Relaxed structures: CoCuIn3

In CoCuIn3, one In atom in 18 (next to 3 Co and 3 Cu) was replaced by Al or Sn. All runs used one cell of 30 atoms, in which the atoms and the lattice relaxed.

CoCuIn3 (P3m1), relaxed in SG4 (VASP):
{"group": "P3m1", "cell": {"a": 4.4, "c": 5.309}, "sites": [["Co", "1c", "2/3", "1/3", 0.1288], ["Cu", "1a", 0, 0, 0.8559], ["In", "1a", 0, 0, 0.3508], ["In", "1b", "1/3", "2/3", 0.0287], ["In", "1c", "2/3", "1/3", 0.6357]]}

CoCuIn3 (P3m1), relaxed in r2SCAN+rVV10 (our DFT code):
{"group": "P3m1", "cell": {"a": 4.404, "c": 5.306}, "sites": [["Co", "1c", "2/3", "1/3", 0.1294], ["Cu", "1a", 0, 0, 0.8547], ["In", "1a", 0, 0, 0.3502], ["In", "1b", "1/3", "2/3", 0.0294], ["In", "1c", "2/3", "1/3", 0.6362]]}

CoCuIn3 (P3m1), relaxed in HSE06 (our DFT code):
{"group": "P3m1", "cell": {"a": 4.432, "c": 5.332}, "sites": [["Co", "1c", "2/3", "1/3", 0.1282], ["Cu", "1a", 0, 0, 0.8538], ["In", "1a", 0, 0, 0.348], ["In", "1b", "1/3", "2/3", 0.0352], ["In", "1c", "2/3", "1/3", 0.6349]]}

Al substituting for In (next to 3 Co and 3 Cu) in CoCuIn3 (P3m1), 1 in 18, relaxed in r2SCAN (our DFT code):
{"group": "P31m", "cell": {"a": 7.611, "c": 10.668}, "sites": [["Al", "1a", 0, 0, 0.022], ["Co", "3c", 0, 0.3174, 0.0622], ["Co", "3c", 0, 0.3328, 0.5643], ["Cu", "3c", 0, 0.667, 0.4269], ["Cu", "3c", 0, 0.6808, 0.9291], ["In", "1a", 0, 0, 0.5136], ["In", "2b", "1/3", "2/3", 0.0152], ["In", "2b", "1/3", "2/3", 0.515], ["In", "3c", 0, 0.3327, 0.8187], ["In", "3c", 0, 0.3374, 0.3173], ["In", "3c", 0, 0.666, 0.6754], ["In", "3c", 0, 0.673, 0.174]]}

Al substituting for In (next to 3 Co and 3 Cu) in CoCuIn3 (P3m1), 1 in 18, relaxed in PBEsol (our DFT code):
{"group": "P31m", "cell": {"a": 7.566, "c": 10.619}, "sites": [["Al", "1a", 0, 0, 0.0211], ["Co", "3c", 0, 0.3179, 0.0623], ["Co", "3c", 0, 0.3326, 0.5644], ["Cu", "3c", 0, 0.6671, 0.4272], ["Cu", "3c", 0, 0.6803, 0.9294], ["In", "1a", 0, 0, 0.5127], ["In", "2b", "1/3", "2/3", 0.0146], ["In", "2b", "1/3", "2/3", 0.5144], ["In", "3c", 0, 0.3331, 0.8186], ["In", "3c", 0, 0.3375, 0.3171], ["In", "3c", 0, 0.6662, 0.6759], ["In", "3c", 0, 0.6726, 0.1745]]}

Al substituting for In (next to 3 Co and 3 Cu) in CoCuIn3 (P3m1), 1 in 18, relaxed in SG4 (VASP):
{"group": "P31m", "cell": {"a": 7.565, "c": 10.635}, "sites": [["Al", "1a", 0, 0, 0.021], ["Co", "3c", 0, 0.3184, 0.0623], ["Co", "3c", 0, 0.3326, 0.5644], ["Cu", "3c", 0, 0.667, 0.4275], ["Cu", "3c", 0, 0.6799, 0.9296], ["In", "1a", 0, 0, 0.5125], ["In", "2b", "1/3", "2/3", 0.0143], ["In", "2b", "1/3", "2/3", 0.5141], ["In", "3c", 0, 0.3329, 0.8186], ["In", "3c", 0, 0.3373, 0.3171], ["In", "3c", 0, 0.6662, 0.6758], ["In", "3c", 0, 0.6723, 0.1745]]}

Al substituting for In (next to 3 Co and 3 Cu) in CoCuIn3 (P3m1), 1 in 18, relaxed in r2SCAN+rVV10 (our DFT code):
{"group": "P31m", "cell": {"a": 7.572, "c": 10.628}, "sites": [["Al", "1a", 0, 0, 0.0218], ["Co", "3c", 0, 0.3181, 0.0626], ["Co", "3c", 0, 0.3327, 0.5646], ["Cu", "3c", 0, 0.6671, 0.4269], ["Cu", "3c", 0, 0.6802, 0.9291], ["In", "1a", 0, 0, 0.5132], ["In", "2b", "1/3", "2/3", 0.0146], ["In", "2b", "1/3", "2/3", 0.5144], ["In", "3c", 0, 0.3327, 0.8188], ["In", "3c", 0, 0.3371, 0.3173], ["In", "3c", 0, 0.666, 0.6755], ["In", "3c", 0, 0.6723, 0.1742]]}

Al substituting for In (next to 3 Co and 3 Cu) in CoCuIn3 (P3m1), 1 in 18, relaxed in HSE06 (our DFT code):
{"group": "P31m", "cell": {"a": 7.618, "c": 10.68}, "sites": [["Al", "1a", 0, 0, 0.0245], ["Co", "3c", 0, 0.3156, 0.0618], ["Co", "3c", 0, 0.3325, 0.564], ["Cu", "3c", 0, 0.6671, 0.4264], ["Cu", "3c", 0, 0.6797, 0.9284], ["In", "1a", 0, 0, 0.5156], ["In", "2b", "1/3", "2/3", 0.0178], ["In", "2b", "1/3", "2/3", 0.5174], ["In", "3c", 0, 0.3332, 0.8181], ["In", "3c", 0, 0.3382, 0.3167], ["In", "3c", 0, 0.6661, 0.6744], ["In", "3c", 0, 0.6741, 0.1733]]}

Sn substituting for In (next to 3 Co and 3 Cu) in CoCuIn3 (P3m1), 1 in 18, relaxed in r2SCAN (our DFT code):
{"group": "P31m", "cell": {"a": 7.663, "c": 10.673}, "sites": [["Co", "3c", 0, 0.3262, 0.0635], ["Co", "3c", 0, 0.3335, 0.5645], ["Cu", "3c", 0, 0.6653, 0.4272], ["Cu", "3c", 0, 0.6686, 0.9269], ["In", "1a", 0, 0, 0.5154], ["In", "2b", "1/3", "2/3", 0.0138], ["In", "2b", "1/3", "2/3", 0.5152], ["In", "3c", 0, 0.3293, 0.3188], ["In", "3c", 0, 0.3349, 0.8168], ["In", "3c", 0, 0.6595, 0.1762], ["In", "3c", 0, 0.6675, 0.6744], ["Sn", "1a", 0, 0, 0.0217]]}

Sn substituting for In (next to 3 Co and 3 Cu) in CoCuIn3 (P3m1), 1 in 18, relaxed in PBEsol (our DFT code):
{"group": "P31m", "cell": {"a": 7.618, "c": 10.622}, "sites": [["Co", "3c", 0, 0.3267, 0.0635], ["Co", "3c", 0, 0.3336, 0.5645], ["Cu", "3c", 0, 0.6652, 0.4276], ["Cu", "3c", 0, 0.6687, 0.9273], ["In", "1a", 0, 0, 0.515], ["In", "2b", "1/3", "2/3", 0.013], ["In", "2b", "1/3", "2/3", 0.5143], ["In", "3c", 0, 0.3286, 0.3185], ["In", "3c", 0, 0.3349, 0.8168], ["In", "3c", 0, 0.659, 0.1766], ["In", "3c", 0, 0.6675, 0.6749], ["Sn", "1a", 0, 0, 0.0212]]}

Sn substituting for In (next to 3 Co and 3 Cu) in CoCuIn3 (P3m1), 1 in 18, relaxed in SG4 (VASP):
{"group": "P31m", "cell": {"a": 7.619, "c": 10.64}, "sites": [["Co", "3c", 0, 0.3269, 0.0635], ["Co", "3c", 0, 0.3336, 0.5644], ["Cu", "3c", 0, 0.6652, 0.4279], ["Cu", "3c", 0, 0.6689, 0.9276], ["In", "1a", 0, 0, 0.5149], ["In", "2b", "1/3", "2/3", 0.0127], ["In", "2b", "1/3", "2/3", 0.5141], ["In", "3c", 0, 0.3285, 0.3184], ["In", "3c", 0, 0.3348, 0.8167], ["In", "3c", 0, 0.6589, 0.1766], ["In", "3c", 0, 0.6675, 0.6749], ["Sn", "1a", 0, 0, 0.0212]]}

Sn substituting for In (next to 3 Co and 3 Cu) in CoCuIn3 (P3m1), 1 in 18, relaxed in r2SCAN+rVV10 (our DFT code):
{"group": "P31m", "cell": {"a": 7.623, "c": 10.632}, "sites": [["Co", "3c", 0, 0.3265, 0.0638], ["Co", "3c", 0, 0.3335, 0.5648], ["Cu", "3c", 0, 0.6653, 0.4273], ["Cu", "3c", 0, 0.6687, 0.927], ["In", "1a", 0, 0, 0.5149], ["In", "2b", "1/3", "2/3", 0.0133], ["In", "2b", "1/3", "2/3", 0.5146], ["In", "3c", 0, 0.3292, 0.3188], ["In", "3c", 0, 0.335, 0.8169], ["In", "3c", 0, 0.6594, 0.1764], ["In", "3c", 0, 0.6676, 0.6746], ["Sn", "1a", 0, 0, 0.0212]]}

Sn substituting for In (next to 3 Co and 3 Cu) in CoCuIn3 (P3m1), 1 in 18, relaxed in HSE06 (our DFT code):
{"group": "P31m", "cell": {"a": 7.668, "c": 10.682}, "sites": [["Co", "3c", 0, 0.325, 0.0632], ["Co", "3c", 0, 0.3332, 0.5643], ["Cu", "3c", 0, 0.6649, 0.4268], ["Cu", "3c", 0, 0.6686, 0.9265], ["In", "1a", 0, 0, 0.5177], ["In", "2b", "1/3", "2/3", 0.0157], ["In", "2b", "1/3", "2/3", 0.5173], ["In", "3c", 0, 0.3292, 0.3182], ["In", "3c", 0, 0.3345, 0.8162], ["In", "3c", 0, 0.6594, 0.1753], ["In", "3c", 0, 0.6672, 0.6736], ["Sn", "1a", 0, 0, 0.0241]]}
